Relaxed structures: Ba2SrCa

In Ba2SrCa, every Ca atom was replaced by Na, Sc or Y. Each began in the structure of Ba2SrCa, and the atoms and the lattice relaxed within its symmetry.

Ba2SrCa (Pmmm), relaxed in LDA (VASP):
{"group": "Pmmm", "cell": {"a": 4.599, "b": 6.418, "c": 6.435}, "sites": [["Ba", "1a", 0, 0, 0], ["Ba", "1f", 0.5, 0.5, 0], ["Ca", "1g", 0, 0.5, 0.5], ["Sr", "1d", 0.5, 0, 0.5]]}

Ba2SrCa (Pmmm), relaxed in r2SCAN (our DFT code):
{"group": "Pmmm", "cell": {"a": 4.978, "b": 6.702, "c": 6.744}, "sites": [["Ba", "1a", 0, 0, 0], ["Ba", "1f", 0.5, 0.5, 0], ["Ca", "1g", 0, 0.5, 0.5], ["Sr", "1d", 0.5, 0, 0.5]]}

Ba2SrCa (Pmmm), relaxed in TM (VASP):
{"group": "Pmmm", "cell": {"a": 4.858, "b": 6.612, "c": 6.641}, "sites": [["Ba", "1a", 0, 0, 0], ["Ba", "1f", 0.5, 0.5, 0], ["Ca", "1g", 0, 0.5, 0.5], ["Sr", "1d", 0.5, 0, 0.5]]}

Ba2SrNa (Pmmm), relaxed in LDA (VASP):
{"group": "Pmmm", "cell": {"a": 4.552, "b": 6.47, "c": 6.49}, "sites": [["Ba", "1a", 0, 0, 0], ["Ba", "1d", 0.5, 0, 0.5], ["Na", "1g", 0, 0.5, 0.5], ["Sr", "1f", 0.5, 0.5, 0]]}

Ba2SrNa (Pmmm), relaxed in r2SCAN (our DFT code):
{"group": "Pmmm", "cell": {"a": 5.1, "b": 6.642, "c": 6.734}, "sites": [["Ba", "1a", 0, 0, 0], ["Ba", "1d", 0.5, 0, 0.5], ["Na", "1g", 0, 0.5, 0.5], ["Sr", "1f", 0.5, 0.5, 0]]}

Ba2SrNa (Pmmm), relaxed in TM (VASP):
{"group": "Pmmm", "cell": {"a": 4.948, "b": 6.513, "c": 6.647}, "sites": [["Ba", "1a", 0, 0, 0], ["Ba", "1d", 0.5, 0, 0.5], ["Na", "1g", 0, 0.5, 0.5], ["Sr", "1f", 0.5, 0.5, 0]]}

Ba2SrNa (Pmmm), relaxed in HSE06 (VASP) (doubtful: it relaxed to a cell whose proportions differ from the given one's by over 8%):
{"group": "Pmmm", "cell": {"a": 5.214, "b": 6.611, "c": 6.793}, "sites": [["Ba", "1a", 0, 0, 0], ["Ba", "1d", 0.5, 0, 0.5], ["Na", "1g", 0, 0.5, 0.5], ["Sr", "1f", 0.5, 0.5, 0]]}

Ba2SrSc (Pmmm), unstable to distortion according to a learned potential, relaxed in LDA (VASP):
{"group": "Pmmm", "cell": {"a": 4.394, "b": 6.073, "c": 6.091}, "sites": [["Ba", "1a", 0, 0, 0], ["Ba", "1f", 0.5, 0.5, 0], ["Sc", "1g", 0, 0.5, 0.5], ["Sr", "1d", 0.5, 0, 0.5]]}

Ba2SrSc (Pmmm), unstable to distortion according to a learned potential, relaxed in r2SCAN (our DFT code):
{"group": "Pmmm", "cell": {"a": 4.685, "b": 6.327, "c": 6.405}, "sites": [["Ba", "1a", 0, 0, 0], ["Ba", "1f", 0.5, 0.5, 0], ["Sc", "1g", 0, 0.5, 0.5], ["Sr", "1d", 0.5, 0, 0.5]]}

Ba2SrSc (Pmmm), unstable to distortion according to a learned potential, relaxed in TM (VASP):
{"group": "Pmmm", "cell": {"a": 4.578, "b": 6.25, "c": 6.313}, "sites": [["Ba", "1a", 0, 0, 0], ["Ba", "1f", 0.5, 0.5, 0], ["Sc", "1g", 0, 0.5, 0.5], ["Sr", "1d", 0.5, 0, 0.5]]}

Ba2SrY (Pmmm), relaxed in LDA (VASP):
{"group": "Pmmm", "cell": {"a": 4.369, "b": 6.264, "c": 6.277}, "sites": [["Ba", "1a", 0, 0, 0], ["Ba", "1f", 0.5, 0.5, 0], ["Sr", "1d", 0.5, 0, 0.5], ["Y", "1g", 0, 0.5, 0.5]]}

Ba2SrY (Pmmm), relaxed in r2SCAN (our DFT code):
{"group": "Pmmm", "cell": {"a": 4.636, "b": 6.552, "c": 6.606}, "sites": [["Ba", "1a", 0, 0, 0], ["Ba", "1f", 0.5, 0.5, 0], ["Sr", "1d", 0.5, 0, 0.5], ["Y", "1g", 0, 0.5, 0.5]]}

Ba2SrY (Pmmm), relaxed in TM (VASP):
{"group": "Pmmm", "cell": {"a": 4.547, "b": 6.467, "c": 6.517}, "sites": [["Ba", "1a", 0, 0, 0], ["Ba", "1f", 0.5, 0.5, 0], ["Sr", "1d", 0.5, 0, 0.5], ["Y", "1g", 0, 0.5, 0.5]]}

Ba2SrNa (Pmmm), held on the lattice of Ba2SrCa, relaxed in PBEsol (our DFT code):
{"group": "Pmmm", "cell": {"a": 4.744, "b": 6.559, "c": 6.572}, "sites": [["Ba", "1a", 0, 0, 0], ["Ba", "1f", 0.5, 0.5, 0], ["Na", "1g", 0, 0.5, 0.5], ["Sr", "1d", 0.5, 0, 0.5]]}

Ba2SrNa (Pmmm), held on the lattice of Ba2SrCa, relaxed in LDA (VASP):
{"group": "Pmmm", "cell": {"a": 4.599, "b": 6.42, "c": 6.435}, "sites": [["Ba", "1a", 0, 0, 0], ["Ba", "1f", 0.5, 0.5, 0], ["Na", "1g", 0, 0.5, 0.5], ["Sr", "1d", 0.5, 0, 0.5]]}

Ba2SrNa (Pmmm), held on the lattice of Ba2SrCa, relaxed in r2SCAN (our DFT code):
{"group": "Pmmm", "cell": {"a": 4.978, "b": 6.702, "c": 6.744}, "sites": [["Ba", "1a", 0, 0, 0], ["Ba", "1f", 0.5, 0.5, 0], ["Na", "1g", 0, 0.5, 0.5], ["Sr", "1d", 0.5, 0, 0.5]]}

Ba2SrNa (Pmmm), held on the lattice of Ba2SrCa, relaxed in TM (VASP):
{"group": "Pmmm", "cell": {"a": 4.857, "b": 6.609, "c": 6.64}, "sites": [["Ba", "1a", 0, 0, 0], ["Ba", "1f", 0.5, 0.5, 0], ["Na", "1g", 0, 0.5, 0.5], ["Sr", "1d", 0.5, 0, 0.5]]}
